Crystal record: SrPbTa2O7 (C2)

SrPbTa2O7 was built from Sr2V2O7 (C2/m) by replacing V by Bi, then replacing Bi by Ta, then replacing 50% of the Sr by Pb in an ordered pattern.

We optimised the atoms and lattice with plane-wave HSE06 in VASP, keeping the symmetry. For comparison we relaxed it with r2SCAN (VASP) and the machine-learned potential SevenNet-l3i5.

Computing times, on virtual CPUs of a shared Intel Xeon server
Method | k-points | One run
HSE06 (VASP) | 3×3×3 | 9 min on 16 CPUs
r2SCAN (VASP) | 5×5×5 | 5.1 min on 2 CPUs
SCAN (VASP) | 5×5×5 | 10 min on 1 CPU
PBE0 (VASP) | 3×3×3 | 5.8 min on 16 CPUs
SevenNet-l3i5 | n/a | under 1 s on 1 CPU
One run is the wall time to compute the 11-atom cell from scratch, at fixed geometry with those k-points, plus any analysis of its bands, orbitals and charges, which differs between methods. Semilocal runs correct the energies, forces and stresses of HSE06 (VASP) for a coarse k-mesh, and a single run's time leaves them out.

Spin-orbit coupling is left out of the properties listed below, though the crystal holds Pb. The HSE06 k-mesh is coarse, which can put its gap about 0.05 eV off.

{"space_group": "C2 (No. 5)", "abc_angstrom": [6.7, 10.37, 5.848], "angles": [90, 102.09, 90], "sites": [["O", "2b", 0, 0.004, 0.5], ["O", "4c", 0.0628, 0.5059, 0.3108], ["O", "4c", 0.2136, 0.146, 0.2005], ["O", "4c", 0.2201, 0.8487, 0.2249], ["Ta", "4c", 0.2524, 0.001, 0.3892], ["Pb", "2a", 0, 0.3096, 0], ["Sr", "2a", 0, 0.6832, 0]]}

Sr has 6 O at 2.46 to 2.56 Å; Ta has 5 O at 1.84 to 2.22 Å; Pb has 6 O at 2.37 to 2.70 Å.

Band gap (eV): HSE06 gives 4.17, r2SCAN gives 3.36
Formation energy (eV/atom): HSE06 gives −2.697, r2SCAN gives −2.834, SevenNet-l3i5 gives −2.617
Volume per atom (Å³): HSE06 gives 18.06, r2SCAN gives 18.08, SevenNet-l3i5 gives 18.53
Bulk modulus (GPa): SevenNet-l3i5 gives 82
Harmonic-mean electron mass (m_e): r2SCAN gives 1.010
Harmonic-mean hole mass (m_e): r2SCAN gives 0.78

In HSE06 the gap is indirect. TASK in the program GPAW has no result, as it didn't converge within the allowed steps.

At 0 K, SevenNet-l3i5 finds no imaginary vibration at the zone centre.